Crystal record: GeBiSbTe4 (R3m)

The starting structure is that of GeSb2Te4 (R3m), with half of the Sb replaced by Bi in one ordered arrangement.

How was it computed?
We optimised the atoms and lattice with plane-wave rVV10 in our DFT code, keeping the symmetry. We then ran the hybrid HSE06 (our DFT code) and GLLB-SC (GPAW) on the result.

Computing times, on virtual CPUs of a shared Intel Xeon (Granite Rapids) server
Method | k-points | One run
rVV10 (our DFT code) | 7×7×7 | 2.2 min on 2 CPUs
GLLB-SC (GPAW) | 7×7×7 | not given
HSE06 (our DFT code) | 4×4×4 | 4.8 min on 2 CPUs
One run is the wall time to compute the 7-atom cell from scratch, at fixed geometry with those k-points, plus any analysis of its bands, orbitals and charges, which differs between methods.

The HSE06 k-mesh misses a band edge, which was reached by a step of 0.21 eV along the rVV10 bands. Spin-orbit coupling is left out of the properties listed below, though the crystal holds Bi and Te. The geometry comes from the rVV10 functional, which tends to make lattice constants too large, by up to about 3%.

Where are the atoms?
Trigonal, R3m (No. 160, hexagonal axes), with a = 4.391 Å, c = 42.037 Å
Ge 3a (0, 0, 0.4319)
Sb 3a (0, 0, 0.5707)
Te 3a (0, 0, 0.1320), 3a (0, 0, 0.8638), 3a (0, 0, 0.2868), 3a (0, 0, 0.7125)
Bi 3a (0, 0, 0.0023)

Ge has 6 Te at 2.90 to 3.37 Å; Bi has 6 Te at 3.12 to 3.26 Å; Sb has 6 Te at 3.05 to 3.28 Å.

What is known of its stability?
At 0 K, rVV10 finds no imaginary vibration at the zone centre.

What does the calculation predict?
Band gap (eV): rVV10 gives 0.33, HSE06 gives 0.42, GLLB-SC gives 0.60
Formation energy (eV/atom): rVV10 gives −0.146
Volume per atom (Å³): rVV10 gives 33.42
Harmonic-mean hole mass (m_e): GLLB-SC gives 0.75
Highest TO phonon at Γ (cm⁻¹): rVV10 gives 162

In rVV10 the gap is nearly direct; the valence edge is mainly Te p and Sb p.